Crystal record: Sn3ReS8 (P-6m2)

Sn3ReS8 was built from Mo3ReS8 (P-6m2; itself made from MoS2 by substitution) by replacing Mo by Sn.

How was it computed?
Structure relaxed by PBE+D3(BJ) in the program GPAW. Also run on that structure: r2SCAN (VASP).

Computing times, on virtual CPUs of a shared server
Method | k-points | One run
PBE+D3(BJ) (GPAW) | 12×12×2 | 2.4 min on 8 CPUs
r2SCAN (VASP) | 12×12×2 | not given
One run is the wall time to compute the 12-atom cell from scratch, at fixed geometry with those k-points, plus any analysis of its bands, orbitals and charges, which differs between methods.

A machine-learned potential finds that this structure, once disturbed, distorts and gains at least 183 meV per atom. The density of states is a broadened average over interpolated bands, and can be 20% or more from the value at the Fermi level itself. The formation energy's elemental references include the S8 molecule.

Where are the atoms?
data_Sn3ReS8
_symmetry_space_group_name_H-M 'P-6m2'
_symmetry_Int_Tables_number 187
_cell_length_a 3.49
_cell_length_b 3.49
_cell_length_c 23.458
_cell_angle_alpha 90
_cell_angle_beta 90
_cell_angle_gamma 120
loop_
_atom_site_label
_atom_site_fract_x
_atom_site_fract_y
_atom_site_fract_z
S1 0 0 0.0592
S2 0.6667 0.3333 0.1761
S3 0.6667 0.3333 0.3147
S4 0 0 0.4308
Sn1 0 0 0.2458
Sn2 0.6667 0.3333 0.5
Re1 0.6667 0.3333 0

What does the calculation predict?
Property | PBE+D3(BJ) | r2SCAN
Formation energy (eV/atom) | −0.266 | n/a
Volume per atom (Å³) | 20.62 | n/a
Density of states within 0.4 eV of E_F (states/eV per atom) | 0.20 | 0.16

It has no band gap in PBE+D3(BJ), and the states at the Fermi level are mainly Re d.